Relaxed structures: NbWReS6

One point defect at a time was put into a sheet of NbWReS6: S vacancy (next to 1 Nb and 2 Re); S vacancy (next to 2 Nb and 1 W). The perfect cell has 27 atoms. Its lattice was held, and the atoms relaxed.

A neutral S vacancy (next to 2 Nb and 1 W) in a sheet of NbWReS6, 27-atom cell, relaxed in PBE (VASP):
26
Lattice="-4.8098 8.3235 0 -4.8098 -8.3235 0 0 0 16.2047" pbc="T T F"
S -6.347 -3.638 6.49
S -3.207 1.798 6.523
S -4.876 4.686 6.49
S -4.787 -6.459 6.556
S -4.772 -0.97 6.552
S -1.641 -0.97 6.552
S -8.016 -0.898 6.554
S -6.436 1.864 6.556
Nb -4.759 -4.556 8.121
W -6.394 -1.829 8.106
Re -8.016 0.933 8.101
Re -4.811 0.899 8.085
Re -1.602 0.899 8.085
Nb -3.207 3.715 8.059
Nb -6.464 3.768 8.121
W -4.829 6.495 8.106
W -3.207 -1.859 8.172
S -4.826 -6.477 9.638
S -6.397 1.847 9.638
S -3.207 1.826 9.609
S -6.408 -3.672 9.692
S -8.016 -0.894 9.653
S -4.806 -0.888 9.681
S -1.607 -0.888 9.681
S -4.815 4.651 9.692
S -3.207 -3.645 9.776
